Tetragonal Zn2LaInSi from first principles

This crystal was modelled from Mg2LaInSi (I4mm) by replacing Mg by Zn.

Method
Our DFT code relaxed the cell in r2SCAN, with our DFT code's soft PAW datasets, plane waves to 500 eV, Gaussian smearing of 0.1 eV. A copy was also relaxed with PBEsol (our DFT code).

Computing times, on virtual CPUs of a shared AMD EPYC server
Method | k-points | One run
r2SCAN (our DFT code) | 9×9×9 | 44 s on 1 CPU
PBEsol (our DFT code) | 9×9×9 | 30 s on 1 CPU
TASK (VASP) | 9×9×9 | not given
SCAN (VASP) | 9×9×9 | not given
HSE06 (our DFT code) | 7×7×7 | 60 s on 4 CPUs
One run is the wall time to compute the 5-atom cell from scratch, at fixed geometry with those k-points, plus any analysis of its bands, orbitals and charges, which differs between methods.

The plasma energy is the unscreened one, from the bands' slopes on the Fermi surface, which was sampled on a fine grid of its own, and not on the k-mesh. It is not the plasmon's energy, which is shifted by transitions between bands. Among metals that have been measured, Drude fits to optical data mostly come within 10% of such values for simple and noble metals. They are up to about 40% lower for transition metals and their compounds, and lower still for strongly correlated ones. The mean over directions is a root mean square, and can be far from the value in any one direction: here the values in the basal plane and along c differ by a factor of up to 1.6. The product ρλ of resistivity and mean free path follows from the Fermi surface alone, which was sampled on a fine grid of its own, and not on the k-mesh. It assumes one mean free path λ for all electrons, and gives neither ρ nor λ by itself. The smaller it is, the less resistivity a thin film's or wire's surfaces add. As a guide to real films it is rough: among metals that have been measured, fits to resistivity against thickness match it for some, and are larger for most, at times tenfold. The mean over directions is a harmonic one, and can be far from the value in any one direction: here the values in the basal plane and along c differ by a factor of up to 2.1.

Structure
Tetragonal, I4mm (No. 107), with a = 4.388 Å, c = 10.802 Å
Zn 4b (0, 1/2, 0.2703)
Si 2a (0, 0, 0.3902)
In 2a (0, 0, 0.6309)
La 2a (0, 0, 0.0010)

Properties
Property | Method and value
Formation energy (eV/atom) | r2SCAN gives −0.428, PBEsol gives −0.391
Volume per atom (Å³) | r2SCAN gives 20.79, PBEsol gives 20.14
Drude plasma energy (mean over directions), in eV | r2SCAN gives 3.62, PBEsol gives 3.62
Resistivity times mean free path, ρλ (mean over directions), in 10⁻¹⁶ Ω m² | r2SCAN gives 26.3, PBEsol gives 22.4

It has no band gap in r2SCAN. It has none in HSE06 either. Local-orbital optB88-vdW in the program CP2K has no result, as it failed a test of convergence. r2SCAN+D4 in our DFT code has no result, as its dispersion term jumps near this geometry.

Stability
At 0 K, PBEsol finds a vibration that is very soft or unstable.